Orthorhombic Ti3NbAlCo from first principles

Ti3NbAlCo was modelled from Ti3MoAl2 (Cmmm) by replacing 50% of the Al by Co in an ordered pattern, then replacing Mo by Nb.

How was it computed?
We optimised the atoms and lattice with plane-wave r2SCAN in VASP, keeping the symmetry. For comparison we relaxed it with PBEsol (VASP) and the machine-learned potential PET-OMat-S.

Computing times, on virtual CPUs of a shared Intel Xeon server
Method | k-points | One run
r2SCAN (VASP) | 8×8×6 | not given
r2SCAN (GPAW) | 8×8×6 | 69 min on 8 CPUs
PBEsol (VASP) | 8×8×6 | not given
PET-OMat-S | n/a | under 1 s on 1 CPU
One run is the wall time to compute the 12-atom cell from scratch, at fixed geometry with those k-points, plus any analysis of its bands, orbitals and charges, which differs between methods.

r2SCAN tends to overstate a metal's moments. The density of states is a broadened average over interpolated bands, and can be 20% or more from the value at the Fermi level itself. The spins were started parallel, and another order may lie lower.

Where are the atoms?
data_Ti3NbAlCo
_symmetry_space_group_name_H-M 'Amm2'
_symmetry_Int_Tables_number 38
_cell_length_a 6.18
_cell_length_b 4.528
_cell_length_c 13.489
_cell_angle_alpha 90
_cell_angle_beta 90
_cell_angle_gamma 90
loop_
_atom_site_label
_atom_site_fract_x
_atom_site_fract_y
_atom_site_fract_z
Co1 0 0 0.5008
Al1 0.5 0 0.4977
Co2 0.5 0 0.1656
Al2 0.5 0 0.8332
Ti1 0.2382 0 0.0052
Ti2 0.2448 0 0.3329
Ti3 0.2479 0 0.6617
Nb1 0 0 0.1698
Nb2 0 0 0.8334

What does the calculation predict?
Property | r2SCAN | PBEsol | PET-OMat-S
Formation energy (eV/atom) | −0.202 | −0.203 | −0.197
Spin moment per atom (μB) | 0.18 | 0.05 | n/a
Volume per atom (Å³) | 15.73 | 15.08 | 15.68
Bulk modulus (GPa) | n/a | n/a | 123
Density of states within 0.4 eV of E_F (states/eV per atom) | 0.94 | 1.04 | n/a

It has no band gap in r2SCAN, and the states at the Fermi level are mainly Ti d and Nb d.

What is known of its stability?
At 0 K, PET-OMat-S finds no imaginary vibration in a supercell of 24 atoms.